Relaxed structures: In2AlN3

Shear strain was applied to In2AlN3 between [0001] and [11-20]. The strain is the decrease of the right angle between them, in hundredths of a radian. Indices refer to the conventional cell of the ordered crystal (P-3m1). Only the atoms relaxed in the strained cells.

In2AlN3 (P-3m1), relaxed in PBEsol+D3 (SIESTA):
{"group": "P-3m1", "cell": {"a": 3.149, "c": 7.8}, "sites": [["Al", "1a", 0, 0, 0], ["In", "2d", "1/3", "2/3", 0.6768], ["N", "1b", 0, 0, 0.5], ["N", "2d", "1/3", "2/3", 0.1403]]}

In2AlN3 (P-3m1), +1.5% shear strain between [0001] and [11-20], relaxed in PBEsol (Quantum ESPRESSO):
{"group": "P-1", "cell": {"a": 3.143, "b": 3.143, "c": 7.782, "alpha": 90.43, "beta": 90.43, "gamma": 120.0}, "sites": [["Al", "1a", 0, 0, 0], ["In", "2i", 0.3338, 0.6672, 0.6764], ["N", "1b", 0, 0, 0.5], ["N", "2i", 0.3344, 0.6677, 0.1412]]}

In2AlN3 (P-3m1), +3% shear strain between [0001] and [11-20], relaxed in PBEsol (Quantum ESPRESSO):
{"group": "P-1", "cell": {"a": 3.143, "b": 3.143, "c": 7.783, "alpha": 90.86, "beta": 90.86, "gamma": 119.99}, "sites": [["Al", "1a", 0, 0, 0], ["In", "2i", 0.3344, 0.6676, 0.6764], ["N", "1b", 0, 0, 0.5], ["N", "2i", 0.3356, 0.6687, 0.1412]]}

In2AlN3 (P-3m1), +4.5% shear strain between [0001] and [11-20], relaxed in PBEsol (Quantum ESPRESSO):
{"group": "P-1", "cell": {"a": 3.144, "b": 3.144, "c": 7.784, "alpha": 91.29, "beta": 91.29, "gamma": 119.99}, "sites": [["Al", "1a", 0, 0, 0], ["In", "2i", 0.335, 0.6681, 0.6764], ["N", "1b", 0, 0, 0.5], ["N", "2i", 0.337, 0.6696, 0.1411]]}

In2AlN3 (P-3m1), +4.5% shear strain between [0001] and [11-20], relaxed in PBEsol+D3 (SIESTA):
{"group": "P-1", "cell": {"a": 3.149, "b": 3.149, "c": 7.802, "alpha": 91.29, "beta": 91.29, "gamma": 119.99}, "sites": [["Al", "1a", 0, 0, 0], ["In", "2i", 0.335, 0.6681, 0.6768], ["N", "1b", 0, 0, 0.5], ["N", "2i", 0.3373, 0.67, 0.1401]]}
